Relaxed structures: Si5C3Ge2

The amount of B in Si5C3Ge2 was varied, by putting it in place of one C atom (site 3 of 3) in cells of 40 and 20 atoms. In each cell the atoms and the lattice relaxed.

Si5C3Ge2 (R3m), relaxed in PBEsol (VASP):
{"group": "R3m", "cell": {"a": 3.225, "c": 44.817}, "sites": [["C", "3a", 0, 0, 0.2053], ["C", "3a", 0, 0, 0.4005], ["C", "3a", 0, 0, 0.594], ["Ge", "3a", 0, 0, 0.7991], ["Ge", "3a", 0, 0, 0.9934], ["Si", "3a", 0, 0, 0.1632], ["Si", "3a", 0, 0, 0.3581], ["Si", "3a", 0, 0, 0.5514], ["Si", "3a", 0, 0, 0.7455], ["Si", "3a", 0, 0, 0.9396]]}

Si5C3Ge2 (R3m), relaxed in r2SCAN (VASP):
{"group": "R3m", "cell": {"a": 3.343, "c": 43.329}, "sites": [["C", "3a", 0, 0, 0.4053], ["C", "3a", 0, 0, 0.6001], ["C", "3a", 0, 0, 0.7954], ["Ge", "3a", 0, 0, 0.0043], ["Ge", "3a", 0, 0, 0.1994], ["Si", "3a", 0, 0, 0.0591], ["Si", "3a", 0, 0, 0.2541], ["Si", "3a", 0, 0, 0.4491], ["Si", "3a", 0, 0, 0.6441], ["Si", "3a", 0, 0, 0.8391]]}

B substituting for C (site 3 of 3) in Si5C3Ge2 (R3m), 8.33% B, relaxed in PBEsol (VASP):
{"group": "R3m", "cell": {"a": 6.518, "c": 44.572}, "sites": [["B", "3a", 0, 0, 0.9003], ["C", "3a", 0, 0, 0.0939], ["C", "3a", 0, 0, 0.7059], ["C", "9b", 0.001, 0.5005, 0.0943], ["C", "9b", 0.1667, 0.3335, 0.0384], ["C", "9b", 0.1671, 0.3342, 0.2339], ["Ge", "3a", 0, 0, 0.2998], ["Ge", "3a", 0, 0, 0.4949], ["Ge", "9b", 0.0061, 0.503, 0.2993], ["Ge", "9b", 0.1679, 0.3357, 0.8267], ["Si", "3a", 0, 0, 0.0511], ["Si", "3a", 0, 0, 0.2457], ["Si", "3a", 0, 0, 0.4402], ["Si", "3a", 0, 0, 0.6637], ["Si", "3a", 0, 0, 0.8563], ["Si", "9b", 0.0011, 0.5006, 0.0514], ["Si", "9b", 0.0034, 0.5017, 0.245], ["Si", "9b", 0.0042, 0.5021, 0.6627], ["Si", "9b", 0.0044, 0.5022, 0.8579], ["Si", "9b", 0.167, 0.334, 0.7731]]}

B substituting for C (site 3 of 3) in Si5C3Ge2 (R3m), 16.7% B, relaxed in PBEsol (VASP):
20
Lattice="1.6395 2.8398 0 -1.6395 2.8398 0 0 1.8932 29.7147" pbc="T T T"
Si 0 1.893 1.051
B 0 1.893 3
Si 0 3.786 3.445
Ge 0 3.786 5.929
Si 0 5.68 7.298
C 0 5.68 9.191
Si 0 1.893 9.751
C 0 1.893 11.663
Si 0 3.786 12.199
Ge 0 3.786 14.608
Si 0 5.68 15.947
C 0 5.68 17.852
Si 0 1.893 18.374
Ge 0 1.893 20.769
Si 0 3.786 22.098
C 0 3.786 23.984
Si 0 5.68 24.55
C 0 5.68 26.451
Si 0 1.893 27.013
Ge 0 1.893 29.404

B substituting for C (site 3 of 3) in Si5C3Ge2 (R3m), 16.7% B, relaxed in r2SCAN (VASP):
20
Lattice="1.6731 2.8979 0 -1.6731 2.8979 0 0 1.9319 29.22" pbc="T T T"
Si 0 1.932 0.997
B 0 1.932 2.954
Si 0 3.864 3.41
Ge 0 3.864 5.88
Si 0 5.796 7.165
C 0 5.796 9.06
Si 0 1.932 9.624
C 0 1.932 11.526
Si 0 3.864 12.081
Ge 0 3.864 14.456
Si 0 5.796 15.625
C 0 5.796 17.529
Si 0 1.932 18.078
Ge 0 1.932 20.448
Si 0 3.864 21.624
C 0 3.864 23.513
Si 0 5.796 24.081
C 0 5.796 25.975
Si 0 1.932 26.547
Ge 0 1.932 28.932
